Crystal record: BaSrCaFeSe6 (F-43m)

BaSrCaFeSe6 was modelled from BaSrCaFeO6 (F-43m) by replacing O by Se.

We optimised the atoms and lattice with plane-wave r2SCAN in our DFT code, keeping the symmetry. For comparison we relaxed it with the hybrid HSE06 (our DFT code) and PBEsol (our DFT code).

Computing times, on virtual CPUs of a shared AMD EPYC server
Method | k-points | One run
r2SCAN (our DFT code) | 6×6×6 | 2.2 min on 1 CPU
r2SCAN (VASP) | 6×6×6 | not given
PBEsol (our DFT code) | 6×6×6 | 87 s on 1 CPU
r2SCAN+rVV10 (VASP) | 6×6×6 | not given
mBEEF (VASP) | 6×6×6 | not given
HSE06 (our DFT code) | 6×6×6 | 93 s on 16 CPUs
One run is the wall time to compute the 10-atom cell from scratch, at fixed geometry with those k-points, plus any analysis of its bands, orbitals and charges, which differs between methods.

A machine-learned potential finds that this structure, once disturbed, distorts and gains at least 145 meV per atom. r2SCAN tends to overstate a metal's moments. HSE06 tends to make a metal's bands too wide and its moments too large, so a GGA is often nearer to measurement. The density of states is a broadened average over interpolated bands, and can be 20% or more from the value at the Fermi level itself. Bulk BaSrCaFeSe6 was computed with parallel spins. At its relaxed geometry under PBEsol, the lower of two antiparallel starts ends within 15 meV per magnetic atom, so the true order is left open. That test may not hold for r2SCAN, which finds much larger moments.

Cubic, F-43m (No. 216), with a = 10.318 Å
Se 24g (0.0162, 1/4, 3/4)
Ca 4c (1/4, 1/4, 1/4)
Fe 4d (1/4, 1/4, 3/4)
Sr 4b (0, 0, 1/2)
Ba 4a (0, 0, 0)

Formation energy (eV/atom): r2SCAN gives −1.198, HSE06 gives −1.072, PBEsol gives −1.038
Spin moment per atom (μB): r2SCAN gives 0.35, HSE06 gives 0.35, PBEsol gives 0.25
Volume per atom (Å³): r2SCAN gives 27.46, HSE06 gives 27.65, PBEsol gives 25.70
Density of states at E_F (states/eV per atom): r2SCAN gives 0.52, HSE06 gives 0.46, PBEsol gives 0.79
Highest phonon at Γ (cm⁻¹): r2SCAN gives 253, PBEsol gives 276

It has no band gap in r2SCAN, and the states at the Fermi level are mainly Se p. It has none in HSE06 either. PBEsol+DMFT in the program w2dynamics has no result, as it moved more charge than its fixed density allows.

At 0 K, r2SCAN finds it unstable, with imaginary vibration at the zone centre (down to 52i cm⁻¹).